Crystal record: YNiAl5 (P4/mmm)

The starting structure is a calculated one from the Open Quantum Materials Database.

We optimised the atoms and lattice with plane-wave r2SCAN, keeping the symmetry. For comparison we relaxed it with PBEsol and the machine-learned potential MACE-MPA-0.

Computing times, on virtual CPUs of a shared AMD EPYC server
Method | k-points | One run
r2SCAN | 10×10×6 | 46 s on 1 CPU
PBEsol | 10×10×6 | 29 s on 1 CPU
r2SCAN+rVV10 | 10×10×6 | 26 s on 1 CPU
HSE06 | 8×8×5 | 41 s on 4 CPUs
MACE-MPA-0 | n/a | under 1 s on 1 CPU
PBEsol+DMFT (w2dynamics) | 10×10×6 | not given
One run is the wall time to compute the 7-atom cell from scratch, at fixed geometry with those k-points, plus any analysis of its bands, orbitals and charges, which differs between methods. DMFT's k-points and times are for primitive cells, which can have fewer atoms, and one run covers its bands and all the iterations of its loop.

The properties listed below are for a state with no moment on Ni. The resistivity is only the part that phonons cause in a perfect, ordered crystal, by the Boltzmann equation with harmonic phonons and no thermal expansion. In tests, half of 74 compounds measured 1.1 to 2 times r2SCAN's value, or 1.2 to 2.1 times PBEsol's, in part from their defects. A quarter measured more, carbides often several times as much, and a few about a third less than was computed. The mean over directions is the inverse of the mean conductivity, and is near a polycrystal's value. The density of states is a broadened average over interpolated bands, and can be 20% or more from the value at the Fermi level itself.

The crystal is tetragonal (P4/mmm). Its primitive cell in POSCAR format:
YNiAl5
1.0
4.2013 0 0
0 4.2013 0
0 0 6.8055
Al Ni Y
5 1 1
Direct
0.5 0.5 0
0 0.5 0.308
0 0.5 0.692
0.5 0 0.308
0.5 0 0.692
0 0 0.5
0 0 0

At 0 K, r2SCAN finds no imaginary vibration in a supercell of 126 atoms, though MACE-MPA-0 finds it unstable, with imaginary vibration in a supercell of 56 atoms (down to 53i cm⁻¹).

Property | r2SCAN | PBEsol | MACE-MPA-0
Formation energy (eV/atom) | −0.487 | −0.475 | −0.464
Volume per atom (Å³) | 17.16 | 16.96 | 17.27
Resistivity from phonons at 300 K (mean over directions), in μΩ cm | 11.2 | 10.8 | n/a
Bulk modulus (GPa) | n/a | 97 | 99
Density of states at E_F (states/eV per atom) | 0.30 | 0.33 | n/a

It has no band gap in r2SCAN, and the states at the Fermi level are mainly Al p and Y d. It has none in HSE06 either. Dynamical mean-field theory (PBEsol+DMFT in w2dynamics; U = 8.5 eV and J = 0.93 eV on Ni d) describes the paramagnet at 600 K. Such results depend on U and J. The paramagnet is a Fermi liquid. It has a mass enhancement of 1.0 and no large unscreened d moment.